Crystal record: Ag2TlNbO4 (I-42m)

This crystal was built from Na2TlNbO4 (I-42m) by replacing Na by Ag.

How was it computed?
VASP relaxed the cell in HSE06, with PBE PAW potentials (O, Nb_sv, Ag, Tl_d), a 520 eV cutoff, Gaussian smearing of 0.02 eV, 25% exact exchange screened at 0.2 1/Å, and energies, forces and stresses corrected to twice the k-points along each axis by r2SCAN's change. A copy was also relaxed with r2SCAN (VASP) and the machine-learned potential SevenNet-l3i5.

Computing times, on virtual CPUs of a shared Intel Xeon server
Method | k-points | One run
HSE06 (VASP) | 3×3×3 | 5.6 min on 8 CPUs
r2SCAN (VASP) | 6×6×6 | 3.3 min on 1 CPU
SCAN (VASP) | 6×6×6 | 2.5 min on 2 CPUs
MS-PBEl (VASP) | 6×6×6 | 5.6 min on 1 CPU
DD-r2SCANH (VASP) | 3×3×3 | 7 min on 4 CPUs
G0W0@PBEsol (VASP) | 4×4×4 | 35 min on 16 CPUs
evGW@r2SCAN (VASP) | 2×2×2 | 6.5 min on 8 CPUs
SevenNet-l3i5 | n/a | under 1 s on 1 CPU
One run is the wall time to compute the 8-atom cell from scratch, at fixed geometry with those k-points, plus any analysis of its bands, orbitals and charges, which differs between methods. One run of DD-r2SCANH (VASP) leaves out the run for its permittivity. Semilocal runs correct the energies, forces and stresses of HSE06 (VASP) for a coarse k-mesh, and a single run's time leaves them out.

A machine-learned potential finds that this structure, once disturbed, distorts and gains at least 8 meV per atom. Spin-orbit coupling is left out of the properties listed below, though the crystal holds Tl. The HSE06 k-mesh is coarse, which can put its gap about 0.05 eV off.

Where are the atoms?
The crystal is tetragonal (I-42m). Its primitive cell in extended XYZ format, in Å:
8
Lattice="-5.7896 -0.2188 0 0.3506 -5.7831 0 2.7195 3.001 4.1432" pbc="T T T"
O -2.006 -2.214 1.513
O -2.312 -4.804 0
O 0.714 0.787 2.63
O -4.554 -2.772 0
Ag -2.895 -0.109 2.072
Ag 0.175 -2.892 2.072
Nb -2.72 -3.001 0
Tl 0 0 0

What is known of its stability?
At 0 K, PBEsol in the program VASP finds it unstable, with imaginary vibration at the zone centre (down to 36i cm⁻¹).

What does the calculation predict?
Property | HSE06 | r2SCAN | SevenNet-l3i5
Band gap (eV) | 3.44 | 2.15 | n/a
Formation energy (eV/atom) | −1.394 | −1.487 | −1.242
Volume per atom (Å³) | 17.38 | 16.69 | 17.60
Harmonic-mean electron mass (m_e) | n/a | 0.661 | n/a

In HSE06 the gap is indirect. evGW@r2SCAN tends to overestimate gaps. The self-consistent evGW@r2SCAN in the program VASP gives a band gap of 3.81 eV. LDA in the program GPAW disagrees on the volume per atom, giving 15.42 Å³.